Relaxed structures: Sc5GaN6

Films of Sc5GaN6 with (100) faces were cut to different thicknesses. Each has the bulk's composition, and bare surfaces. The in-plane lattice was held at the bulk's, and all atoms relaxed.

Sc5GaN6 (C2/m), relaxed in PBE (VASP):
{"group": "C2/m", "cell": {"a": 13.874, "b": 3.174, "c": 6.314, "beta": 103.15}, "sites": [["Ga", "2b", 0, 0.5, 0], ["N", "4i", 0.0001, 0, 0.7556], ["N", "4i", 0.1655, 0.5, 0.5825], ["N", "4i", 0.1669, 0.5, 0.0835], ["Sc", "2d", 0, 0.5, 0.5], ["Sc", "4i", 0.1655, 0, 0.835], ["Sc", "4i", 0.1656, 0, 0.3305]]}

The (100) surface of Sc5GaN6 (C2/m), 6.8 Å film, relaxed in PBE (VASP):
12
Lattice="3.1744 0 0 0 6.3144 0 0 0 17.5095" pbc="T T F"
Sc 1.587 0.015 6.595
N 0 1.579 6.563
Sc 1.587 3.142 6.595
N 0 4.736 6.567
N 1.587 0.017 8.755
Ga 0 1.579 8.755
N 1.587 3.141 8.755
Sc 0 4.736 8.755
Sc 1.587 0.015 10.914
N 0 1.579 10.946
Sc 1.587 3.142 10.914
N 0 4.736 10.943

The (100) surface of Sc5GaN6 (C2/m), 13.5 Å film, relaxed in PBE (VASP):
24
Lattice="3.1744 0 0 0 6.3144 0 0 0 24.2647" pbc="T T F"
N 0 1.579 6.546
Sc 1.587 0.012 6.589
Sc 1.587 3.145 6.59
N 0 4.736 6.576
Ga 0 1.578 8.715
N 1.587 0.03 8.751
N 1.587 3.127 8.752
Sc 0 4.737 8.765
Sc 1.587 0.019 10.994
N 0 1.578 11.011
Sc 1.587 3.138 10.99
N 0 4.737 10.995
Sc 0 1.597 13.274
N 1.587 3.157 13.253
Sc 0 4.717 13.271
N 1.587 6.313 13.27
N 0 1.609 15.513
Ga 1.587 3.158 15.549
N 0 4.706 15.513
Sc 1.587 6.313 15.499
N 1.587 0 17.689
Sc 0 1.591 17.675
N 1.587 3.157 17.718
Sc 0 4.724 17.675

The (100) surface of Sc5GaN6 (C2/m), 20.3 Å film, relaxed in PBE (VASP):
36
Lattice="3.1744 0 0 0 6.3144 0 0 0 31.0198" pbc="T T F"
N 0 1.579 6.545
Sc 1.587 0.012 6.588
Sc 1.587 3.145 6.589
N 0 4.736 6.575
N 1.587 0.03 8.75
Ga 0 1.577 8.715
N 1.587 3.127 8.751
Sc 0 4.737 8.764
Sc 1.587 0.018 10.992
N 0 1.578 11.009
Sc 1.587 3.138 10.989
N 0 4.738 10.993
Sc 0 1.593 13.274
N 1.587 3.157 13.253
Sc 0 4.721 13.271
N 1.587 6.313 13.273
Sc 1.587 0 15.51
N 0 1.614 15.51
Ga 1.587 3.157 15.51
N 0 4.7 15.51
N 1.587 0.001 17.746
Sc 0 1.593 17.749
Sc 0 4.721 17.746
N 1.587 3.157 17.767
N 0 1.577 20.027
Sc 1.587 3.176 20.03
N 0 4.736 20.011
Sc 1.587 6.296 20.027
Sc 0 1.577 22.256
N 1.587 3.187 22.269
Ga 0 4.737 22.305
N 1.587 6.284 22.27
N 0 1.578 24.445
Sc 1.587 3.169 24.431
Sc 1.587 6.302 24.432
N 0 4.735 24.474
